Trigonal BaPdCl6 from first principles

BaPdCl6 was derived from SrPdF6 (R-3m) by replacing F by Cl, then replacing Sr by Ba.

Method
Structure relaxed by r2SCAN+D3(BJ) in the program VASP. Relaxed separately: the hybrid HSE06+D3 (VASP).

Computing times, on virtual CPUs of a shared Intel Xeon server
Method | k-points | One run
r2SCAN+D3(BJ) (VASP) | 5×5×5 | not given
r2SCAN+D3(BJ) (GPAW) | 5×5×5 | 3.3 min on 2 CPUs
TPSS (Quantum ESPRESSO) | 5×5×5 | not given
HLE17 (VASP) | 5×5×5 | not given
HSE06+D3 (VASP) | 3×3×3 | not given
M05-2X (VASP) | 3×3×3 | not given
PBEsol+DMFT (w2dynamics) | 6×6×6 | not given
One run is the wall time to compute the 8-atom cell from scratch, at fixed geometry with those k-points, plus any analysis of its bands, orbitals and charges, which differs between methods. Semilocal runs correct the energies, forces and stresses of HSE06+D3 (VASP) for a coarse k-mesh, and a single run's time leaves them out. DMFT's k-points and times are for primitive cells, which can have fewer atoms, and one run covers its bands and all the iterations of its loop.

A machine-learned potential finds that this structure, once disturbed, distorts and gains at least 15 meV per atom. HSE06+D3 (VASP): In tests on layered crystals, this functional mostly had a layer's own lattice within 1%, but put the layers 2 to 3% too far apart. The HSE06+D3 k-mesh is coarse, which can put its gap about 0.05 eV off. A review of the runs doubts the band gap from M05-2X (VASP), as the run may have ended in a false, metastable or unconverged electronic or spin state.

Structure
The crystal is trigonal (R-3m). Its primitive cell in JSON:
{"lattice_angstrom": [[4.6677, 2.6949, 2.6594], [-4.6677, 2.6949, 2.6594], [0.0, -5.3898, 2.6594]], "species": ["Cl", "Cl", "Cl", "Cl", "Cl", "Cl", "Ba", "Pd"], "fractional": [[0.7886, 0.4411, 0.7886], [0.2114, 0.5589, 0.2114], [0.7886, 0.7886, 0.4411], [0.2114, 0.2114, 0.5589], [0.4411, 0.7886, 0.7886], [0.5589, 0.2114, 0.2114], [0.0, 0.0, 0.0], [0.5, 0.5, 0.5]]}

Properties
Property | Method and value
Band gap (eV) | r2SCAN+D3(BJ) gives 0.86, HSE06+D3 gives 1.94
Formation energy (eV/atom) | r2SCAN+D3(BJ) gives −1.473
Volume per atom (Å³) | r2SCAN+D3(BJ) gives 25.09, HSE06+D3 gives 25.77
Harmonic-mean hole mass (m_e) | r2SCAN+D3(BJ) gives 1.49

In r2SCAN+D3(BJ) the gap is direct; the valence edge is mainly Cl p; the conduction edge is mainly Pd d and Cl p. M05-2X typically makes a semiconductor's gap 2.1 eV too wide. The hybrid M05-2X in the program VASP disagrees on the band gap, giving 4.39 eV. Local-orbital LDA in the program GPAW disagrees on the band gap, giving 0.34 eV. Dynamical mean-field theory (PBEsol+DMFT in w2dynamics; U = 5.2 eV and J = 0.7 eV on Pd d; a static U of 4 eV on Cl p) describes the paramagnet at 600 K. Such results depend on U and J, and a gap is typically 0.6 eV off. The paramagnet is an insulator, whose states are 8% Pd d just below the gap and 38% just above. It has a gap of about 1.4 eV and no large unscreened d moment.

Stability
At 0 K, the machine-learned potential PET-OMat-S+D3(BJ) finds it unstable, with imaginary vibration at the zone centre (down to 54i cm⁻¹).